Relaxed structures: PdPtCo2Ge2

In PdPtCo2Ge2, one Ge atom in 8 (next to 4 Co, 1 Pd and 4 Pt) was replaced by Al or Ga. All runs used one cell of 24 atoms, in which the atoms and the lattice relaxed.

PdPtCo2Ge2 (P4mm), spin-polarized, relaxed in r2SCAN:
{"group": "P4mm", "cell": {"a": 3.621, "c": 6.228}, "sites": [["Co", "2c", 0, 0.5, 0.0004], ["Ge", "1a", 0, 0, 0.2467], ["Ge", "1b", 0.5, 0.5, 0.7541], ["Pd", "1a", 0, 0, 0.6382], ["Pt", "1b", 0.5, 0.5, 0.3577]]}

PdPtCo2Ge2 (P4mm), spin-polarized, relaxed in PBEsol:
{"group": "P4mm", "cell": {"a": 3.596, "c": 6.159}, "sites": [["Co", "2c", 0, 0.5, 0.0003], ["Ge", "1a", 0, 0, 0.2411], ["Ge", "1b", 0.5, 0.5, 0.7593], ["Pd", "1a", 0, 0, 0.6366], ["Pt", "1b", 0.5, 0.5, 0.3598]]}

Al substituting for Ge (next to 4 Co, 1 Pd and 4 Pt) in PdPtCo2Ge2 (P4mm), 1 in 8, spin-polarized, relaxed in r2SCAN:
{"group": "I4mm", "cell": {"a": 7.212, "c": 12.589}, "sites": [["Al", "2a", 0, 0, 0.3601], ["Co", "8d", 0, 0.2373, 0.5002], ["Co", "8d", 0, 0.249, 0.9996], ["Ge", "2a", 0, 0, 0.8772], ["Ge", "4b", 0, 0.5, 0.3794], ["Ge", "8c", 0.2478, 0.2478, 0.1249], ["Pd", "2a", 0, 0, 0.1721], ["Pd", "2a", 0, 0, 0.6837], ["Pd", "4b", 0, 0.5, 0.1833], ["Pt", "8c", 0.2475, 0.2475, 0.3219]]}

Al substituting for Ge (next to 4 Co, 1 Pd and 4 Pt) in PdPtCo2Ge2 (P4mm), 1 in 8, spin-polarized, relaxed in PBEsol:
{"group": "I4mm", "cell": {"a": 7.174, "c": 12.372}, "sites": [["Al", "2a", 0, 0, 0.3696], ["Co", "8d", 0, 0.2453, 0.5004], ["Co", "8d", 0, 0.2523, 0.9999], ["Ge", "2a", 0, 0, 0.8809], ["Ge", "4b", 0, 0.5, 0.3798], ["Ge", "8c", 0.2493, 0.2493, 0.1217], ["Pd", "2a", 0, 0, 0.175], ["Pd", "2a", 0, 0, 0.6825], ["Pd", "4b", 0, 0.5, 0.1825], ["Pt", "8c", 0.2478, 0.2478, 0.3212]]}

Ga substituting for Ge (next to 4 Co, 1 Pd and 4 Pt) in PdPtCo2Ge2 (P4mm), 1 in 8, spin-polarized, relaxed in r2SCAN:
{"group": "I4mm", "cell": {"a": 7.22, "c": 12.58}, "sites": [["Co", "8d", 0, 0.2381, 0.5002], ["Co", "8d", 0, 0.2488, 0.9999], ["Ga", "2a", 0, 0, 0.3609], ["Ge", "2a", 0, 0, 0.877], ["Ge", "4b", 0, 0.5, 0.3794], ["Ge", "8c", 0.2482, 0.2482, 0.1251], ["Pd", "2a", 0, 0, 0.1709], ["Pd", "2a", 0, 0, 0.6833], ["Pd", "4b", 0, 0.5, 0.183], ["Pt", "8c", 0.2497, 0.2497, 0.822]]}

Ga substituting for Ge (next to 4 Co, 1 Pd and 4 Pt) in PdPtCo2Ge2 (P4mm), 1 in 8, spin-polarized, relaxed in PBEsol:
{"group": "I4mm", "cell": {"a": 7.174, "c": 12.385}, "sites": [["Co", "8d", 0, 0.2462, 0.5006], ["Co", "8d", 0, 0.2527, 0.0001], ["Ga", "2a", 0, 0, 0.3706], ["Ge", "2a", 0, 0, 0.8812], ["Ge", "4b", 0, 0.5, 0.3793], ["Ge", "8c", 0.2494, 0.2494, 0.1218], ["Pd", "2a", 0, 0, 0.1742], ["Pd", "2a", 0, 0, 0.6828], ["Pd", "4b", 0, 0.5, 0.1821], ["Pt", "8c", 0.2495, 0.2495, 0.8208]]}
